Relaxed structures: ScAlO3

Biaxial strain was applied to ScAlO3 in the (001) plane. Positive strain is tensile. Indices refer to the conventional cell of the ordered crystal (C2/m). The atoms and the rest of the lattice relaxed, so that the only stress is the imposed one.

ScAlO3 (C2/m), -0.75% biaxial strain in the (001) plane, relaxed in PBE (Quantum ESPRESSO):
{"group": "C2/m", "cell": {"a": 10.94, "b": 3.002, "c": 6.655, "beta": 104.92}, "sites": [["Al", "4i", 0.1587, 0.5, 0.3472], ["O", "4i", 0.0075, 0.5, 0.7848], ["O", "4i", 0.1597, 0, 0.5234], ["O", "4i", 0.2097, 0, 0.156], ["Sc", "4i", 0.1294, 0, 0.828]]}

ScAlO3 (C2/m), -1.5% biaxial strain in the (001) plane, relaxed in PBE (Quantum ESPRESSO):
{"group": "C2/m", "cell": {"a": 10.858, "b": 2.98, "c": 6.671, "beta": 104.32}, "sites": [["Al", "4i", 0.1588, 0.5, 0.3485], ["O", "4i", 0.0068, 0.5, 0.7858], ["O", "4i", 0.1589, 0, 0.5243], ["O", "4i", 0.2101, 0, 0.157], ["Sc", "4i", 0.1296, 0, 0.8298]]}

ScAlO3 (C2/m), -2.25% biaxial strain in the (001) plane, relaxed in PBE (Quantum ESPRESSO):
{"group": "C2/m", "cell": {"a": 10.776, "b": 2.957, "c": 6.686, "beta": 103.68}, "sites": [["Al", "4i", 0.159, 0.5, 0.3499], ["O", "4i", 0.0058, 0.5, 0.7869], ["O", "4i", 0.158, 0, 0.5254], ["O", "4i", 0.2107, 0, 0.158], ["Sc", "4i", 0.1298, 0, 0.8319]]}

ScAlO3 (C2/m), -2.25% biaxial strain in the (001) plane, other dimensions held, relaxed in PBE (Quantum ESPRESSO):
{"group": "C2/m", "cell": {"a": 10.775, "b": 2.957, "c": 6.622, "beta": 105.13}, "sites": [["Al", "4i", 0.1595, 0.5, 0.346], ["O", "4i", 0.0068, 0.5, 0.7897], ["O", "4i", 0.1577, 0, 0.5227], ["O", "4i", 0.2099, 0, 0.1571], ["Sc", "4i", 0.1295, 0, 0.8286]]}
